Relaxed structures: Cr2HfVN4

Films of Cr2HfVN4 with (11-20) faces were cut to different thicknesses. Each has the bulk's composition, and bare surfaces. The in-plane lattice was held at the bulk's, and all atoms relaxed.

Cr2HfVN4 (R3m), spin-polarized, relaxed in r2SCAN:
{"group": "R3m", "cell": {"a": 3.047, "c": 29.18}, "sites": [["Cr", "3a", 0, 0, 0.5008], ["Cr", "3a", 0, 0, 0.7524], ["Hf", "3a", 0, 0, 0.9997], ["N", "3a", 0, 0, 0.1249], ["N", "3a", 0, 0, 0.3784], ["N", "3a", 0, 0, 0.6216], ["N", "3a", 0, 0, 0.8726], ["V", "3a", 0, 0, 0.2496]]}

Cr2HfVN4 (R3m), spin-polarized, relaxed in PBEsol (doubtful):
{"group": "R3m", "cell": {"a": 3.022, "c": 27.974}, "sites": [["Cr", "3a", 0, 0, 0.2488], ["Cr", "3a", 0, 0, 0.4969], ["Hf", "3a", 0, 0, 0.9983], ["N", "3a", 0, 0, 0.1281], ["N", "3a", 0, 0, 0.3797], ["N", "3a", 0, 0, 0.6182], ["N", "3a", 0, 0, 0.8722], ["V", "3a", 0, 0, 0.7578]]}

The (11-20) surface of Cr2HfVN4 (R3m), 4.5 Å film, spin-polarized, relaxed in r2SCAN (doubtful):
24
Lattice="9.8129 0.0379 0 -0.9744 5.21 0 0 0 16.0216" pbc="T T F"
Hf 9.331 2.58 6.444
N 8.403 0.711 6.5
Cr 6.496 3.928 6.53
N 5.724 1.966 6.637
N 3.086 3.21 6.556
N 0.456 4.568 6.587
Cr 3.871 5.08 6.588
V 2.367 1.603 6.78
N 3.61 0.702 8.011
Cr 7.039 1.28 8.011
N 0.835 2.033 8.011
Cr 4.67 2.536 8.011
N 8.005 3.196 8.011
V 1.66 4.006 8.011
N 5.251 4.591 8.011
Hf 8.784 5.211 8.011
V 2.367 1.603 9.241
N 5.724 1.966 9.385
N 0.456 4.568 9.435
Cr 3.871 5.08 9.434
N 8.403 0.711 9.521
N 3.086 3.21 9.465
Cr 6.496 3.928 9.491
Hf 9.331 2.58 9.577

The (11-20) surface of Cr2HfVN4 (R3m), 4.5 Å film, spin-polarized, relaxed in PBEsol:
24
Lattice="9.4845 -0.0013 0 -0.9624 5.1456 0 0 0 16.0216" pbc="T T F"
N 8.063 0.633 6.466
Hf 8.933 2.565 6.469
N 3 3.146 6.521
N 5.59 1.982 6.635
N 0.474 4.556 6.563
Cr 3.679 4.891 6.639
Cr 6.263 3.882 6.653
V 2.316 1.447 6.792
Hf 9.437 0.031 8.011
N 3.561 0.663 8.011
Cr 6.74 1.169 8.011
N 0.811 2.038 8.011
Cr 4.538 2.589 8.011
N 7.639 3.171 8.011
V 1.636 3.913 8.011
N 5.013 4.526 8.011
V 2.316 1.447 9.23
N 5.59 1.982 9.386
Cr 6.263 3.882 9.368
Cr 3.679 4.891 9.382
N 3 3.146 9.5
N 0.474 4.556 9.459
N 8.063 0.633 9.556
Hf 8.933 2.565 9.552

The (11-20) surface of Cr2HfVN4 (R3m), 6.0 Å film, spin-polarized, relaxed in r2SCAN (doubtful):
32
Lattice="9.8129 0.0379 0 -0.9744 5.21 0 0 0 17.5324" pbc="T T F"
Hf 9.293 2.662 6.425
N 8.395 0.742 6.529
N 3.113 3.148 6.545
Cr 6.507 3.841 6.508
N 0.427 4.571 6.506
Cr 3.899 5.124 6.573
N 5.732 1.937 6.695
V 2.406 1.492 6.82
Hf 9.798 0.053 7.85
Cr 7.031 1.296 7.904
N 0.86 2.038 7.937
N 7.976 3.247 7.882
V 1.801 3.994 7.899
N 3.586 0.699 8.01
Cr 4.463 2.579 8.021
N 5.237 4.599 7.977
N 3.098 3.304 9.523
Cr 3.976 5.184 9.511
N 8.463 0.642 9.65
V 2.289 1.389 9.633
N 5.724 1.994 9.555
Cr 6.544 3.901 9.628
N 0.372 4.643 9.596
Hf 9.311 2.658 9.683
V 1.919 4.097 10.713
N 5.244 4.542 10.837
N 3.6 0.543 10.988
Cr 6.994 1.236 11.025
N 0.914 1.966 11.026
Cr 4.386 2.519 10.959
N 7.908 3.347 11.004
Hf 9.78 0.057 11.107

The (11-20) surface of Cr2HfVN4 (R3m), 6.0 Å film, spin-polarized, relaxed in PBEsol:
32
Lattice="9.4845 -0.0013 0 -0.9624 5.1456 0 0 0 17.5324" pbc="T T F"
Hf -0.44 2.508 6.419
N 8.01 0.602 6.497
N 3.031 3.222 6.543
N 0.456 4.484 6.537
N 5.372 1.872 6.562
V 2.363 1.486 6.834
Cr 6.231 3.73 6.777
Cr 3.717 4.954 6.906
Cr 6.684 1.384 7.704
N 7.683 3.082 7.873
V 1.726 3.917 7.92
Hf 8.477 5.088 7.907
N 0.885 1.974 7.986
Cr 4.395 2.735 7.982
N 3.494 0.686 8.083
N 5.131 4.575 8.128
N 5.612 2.002 9.404
N 3.012 3.259 9.45
N 0.403 4.547 9.546
Cr 4.876 0.162 9.551
V 2.207 1.344 9.613
Hf 8.958 2.516 9.625
N 8.164 0.51 9.659
Cr 6.203 3.957 9.829
Cr 4.198 2.382 10.626
V 1.882 4.059 10.698
Cr 6.712 1.158 10.755
N 3.512 0.649 10.99
N 0.937 1.912 10.995
N 7.529 3.174 11.035
N 4.891 4.445 10.97
Hf -0.921 5.081 11.113

The (11-20) surface of Cr2HfVN4 (R3m), 7.6 Å film, spin-polarized, relaxed in r2SCAN (doubtful):
40
Lattice="9.8129 0.0379 0 -0.9744 5.21 0 0 0 19.0432" pbc="T T F"
Hf 9.306 2.596 6.366
N 8.395 0.733 6.481
Cr 6.468 3.819 6.499
N 3.148 3.229 6.601
N 0.472 4.543 6.556
Cr 3.882 5.196 6.607
V 2.378 1.545 6.737
N 5.729 1.938 6.721
Hf 8.798 5.23 7.837
N 0.876 2.009 7.924
N 7.991 3.227 7.89
V 1.78 3.984 7.865
N 3.587 0.702 8.015
Cr 7.04 1.297 7.95
Cr 4.43 2.569 8.047
N 5.27 4.572 8.09
N 8.468 0.656 9.522
V 2.301 1.409 9.522
N 5.788 2.002 9.522
Hf -0.458 2.597 9.522
N 3.007 3.323 9.522
Cr 6.561 3.925 9.522
N 0.429 4.6 9.522
Cr 3.854 5.15 9.522
N 3.587 0.702 11.028
Cr 4.43 2.569 10.996
N 5.27 4.572 10.953
Cr 7.04 1.297 11.093
N 0.876 2.009 11.119
N 7.991 3.227 11.153
V 1.78 3.984 11.178
Hf 8.798 5.23 11.206
V 2.378 1.545 12.307
N 5.729 1.938 12.322
N 3.148 3.229 12.442
Cr 3.882 5.196 12.436
Cr 6.468 3.819 12.544
N 0.472 4.543 12.488
N 8.395 0.733 12.562
Hf 9.306 2.596 12.677

The (11-20) surface of Cr2HfVN4 (R3m), 7.6 Å film, spin-polarized, relaxed in PBEsol (doubtful):
40
Lattice="9.4845 -0.0013 0 -0.9624 5.1456 0 0 0 19.0432" pbc="T T F"
Hf 8.893 2.5 6.391
N 8.013 0.604 6.458
N 0.479 4.546 6.54
N 5.499 1.851 6.573
N 3.125 3.267 6.647
Cr 6.22 3.747 6.632
V 2.339 1.532 6.832
Cr 3.841 5.144 6.919
V 1.697 3.923 7.796
Hf 9.424 0.004 7.88
N 0.847 2.024 7.918
N 7.598 3.142 7.913
Cr 6.716 1.207 7.951
Cr 4.494 2.54 8.04
N 3.459 0.71 8.117
N 5.095 4.461 8.131
N 8.113 0.598 9.522
V 2.176 1.526 9.522
N 5.622 1.881 9.522
Hf 8.991 2.593 9.522
N 2.959 3.212 9.522
Cr 6.304 3.761 9.522
N 0.428 4.561 9.522
Cr 3.601 4.919 9.522
N 3.459 0.71 10.926
N 5.095 4.461 10.913
Cr 4.494 2.54 11.003
Cr 6.716 1.207 11.092
N 0.847 2.024 11.126
N 7.598 3.142 11.13
Hf 9.424 0.004 11.163
V 1.697 3.923 11.247
Cr 3.841 5.144 12.124
V 2.339 1.532 12.211
N 3.125 3.267 12.396
Cr 6.22 3.747 12.412
N 5.499 1.851 12.471
N 0.479 4.546 12.503
N 8.013 0.604 12.585
Hf 8.893 2.5 12.652
